Relaxed structures: VZn3

In VZn3, every Zn atom was replaced by Pd or Pt. Each began in the structure of VZn3, and the atoms and the lattice relaxed within its symmetry.

VZn3 (Pm-3m), relaxed in PBE (VASP):
{"group": "Pm-3m", "cell": {"a": 3.829}, "sites": [["V", "1a", 0, 0, 0], ["Zn", "3c", 0, 0.5, 0.5]]}

VZn3 (Pm-3m), relaxed in rSCAN (GPAW):
{"group": "Pm-3m", "cell": {"a": 3.776}, "sites": [["V", "1a", 0, 0, 0], ["Zn", "3c", 0, 0.5, 0.5]]}

VPd3 (Pm-3m), spin-polarized, not the ground state, relaxed in rSCAN (GPAW):
{"group": "Pm-3m", "cell": {"a": 3.881}, "sites": [["Pd", "3c", 0, 0.5, 0.5], ["V", "1a", 0, 0, 0]]}

VPt3 (Pm-3m), spin-polarized, relaxed in PBE (VASP):
{"group": "Pm-3m", "cell": {"a": 3.917}, "sites": [["Pt", "3c", 0, 0.5, 0.5], ["V", "1a", 0, 0, 0]]}

VPt3 (Pm-3m), held on the lattice of VZn3, spin-polarized, relaxed in PBE (VASP):
{"group": "Pm-3m", "cell": {"a": 3.829}, "sites": [["Pt", "3c", 0, 0.5, 0.5], ["V", "1a", 0, 0, 0]]}

VPt3 (Pm-3m), held on the lattice of VZn3, spin-polarized, relaxed in PBEsol (Quantum ESPRESSO):
{"group": "Pm-3m", "cell": {"a": 3.756}, "sites": [["Pt", "3c", 0, 0.5, 0.5], ["V", "1a", 0, 0, 0]]}
